Computed properties of Zn2CdHg2Se2Te3 (Cm)

This crystal was built from Cd3Hg2Se2Te3 (Cm; itself made from CdTe by substitution) by replacing 66.7% of the Cd by Zn in an ordered pattern.

VASP relaxed the cell in HSE06, with PBE PAW potentials (Zn, Se, Cd, Te_GW, Hg), a 450 eV cutoff, Gaussian smearing of 0.02 eV, 25% exact exchange screened at 0.2 1/Å, and energies, forces and stresses corrected to twice the k-points along each axis by r2SCAN's change. A copy was also relaxed with r2SCAN (VASP).

Computing times, on virtual CPUs of a shared Intel Xeon server
Method | k-points | One run
HSE06 (VASP) | 3×3×3 | 5.2 min on 16 CPUs
r2SCAN (VASP) | 6×6×6 | 3.7 min on 16 CPUs
One run is the wall time to compute the 10-atom cell from scratch, at fixed geometry with those k-points, plus any analysis of its bands, orbitals and charges, which differs between methods. Semilocal runs correct the energies, forces and stresses of HSE06 (VASP) for a coarse k-mesh, and a single run's time leaves them out.

Spin-orbit coupling is left out of the properties listed below, though the crystal holds Hg and Te. The HSE06 k-mesh is coarse, which can put its gap about 0.1 eV off.

The crystal is monoclinic (Cm). Its primitive cell in POSCAR format:
Zn2CdHg2Se2Te3
1.0
0 -4.4111 0
-7.2996 2.2056 -0.0144
-2.0093 2.2056 -9.3996
Se Zn Cd Te Hg
2 2 1 3 2
Direct
0.9959 0.7636 0.2283
0.194 0.3348 0.0531
0.0096 0.0118 0.0074
0.3988 0.19 0.6076
0.2016 0.5919 0.8113
0.4113 0.9608 0.8619
0.5908 0.5383 0.6432
0.8059 0.1516 0.4602
0.5915 0.8012 0.3818
0.8006 0.4061 0.1952

Property | Method and value
Band gap (eV) | HSE06 gives 0.90, r2SCAN gives 0.44
Formation energy (eV/atom) | HSE06 gives −0.505, r2SCAN gives −0.456
Volume per atom (Å³) | HSE06 gives 30.25, r2SCAN gives 30.10

In HSE06 the gap is direct; the valence edge is mainly Te p and Se p. PBEsol in the program VASP disagrees on the band gap, giving 0.04 eV. Local-orbital AM05 in the program SIESTA disagrees on the band gap, giving 0.18 eV.

At 0 K, the machine-learned potential PET-OMAD-S finds no imaginary vibration in a supercell of 80 atoms.